Crystal record: CuCoP (P-62m)

The starting structure is that of Ni2P (P-62m), with Ni replaced by equal parts of Co and Cu in one ordered arrangement.

How was it computed?
Structure relaxed by PBE in the program VASP. Relaxed separately: the machine-learned potential SevenNet-l3i5.

Computing times, on virtual CPUs of a shared server
Method | k-points | One run
PBE (VASP) | 6×6×11 | 2.7 min on 1 CPU
r2SCAN+rVV10 (VASP) | 6×6×11 | 7.6 min on 2 CPUs
SevenNet-l3i5 | n/a | under 1 s on 1 CPU
One run is the wall time to compute the 9-atom cell from scratch, at fixed geometry with those k-points, plus any analysis of its bands, orbitals and charges, which differs between methods.

A machine-learned potential finds that this structure, once disturbed, distorts and gains at least 104 meV per atom. The density of states is a broadened average over interpolated bands, and can be 20% or more from the value at the Fermi level itself. The properties listed below are for a state with no moment on Co. The formation energy's elemental references include orthorhombic P.

Where are the atoms?
The crystal is hexagonal (P-62m). Its primitive cell in fractional coordinates:
a, b, c = 6.283, 6.283, 3.022 Å; α, β, γ = 90°, 90°, 120°
P 0.3333 0.6667 0
P 0 0 0.5
P 0.6667 0.3333 0
Co 0.6268 0 0.5
Co 0 0.6268 0.5
Co 0.3732 0.3732 0.5
Cu 0.7131 0.7131 0
Cu 0 0.2869 0
Cu 0.2869 0 0

What is known of its stability?
At 0 K, SevenNet-l3i5 finds it unstable, with imaginary vibration at the zone centre (down to 146i cm⁻¹).

What does the calculation predict?
Property | Method and value
Formation energy (eV/atom) | PBE gives −0.070, SevenNet-l3i5 gives −0.106
Volume per atom (Å³) | PBE gives 11.48, SevenNet-l3i5 gives 11.60
Density of states at E_F (states/eV per atom) | PBE gives 0.74

It has no band gap in PBE, and the states at the Fermi level are mainly Co d.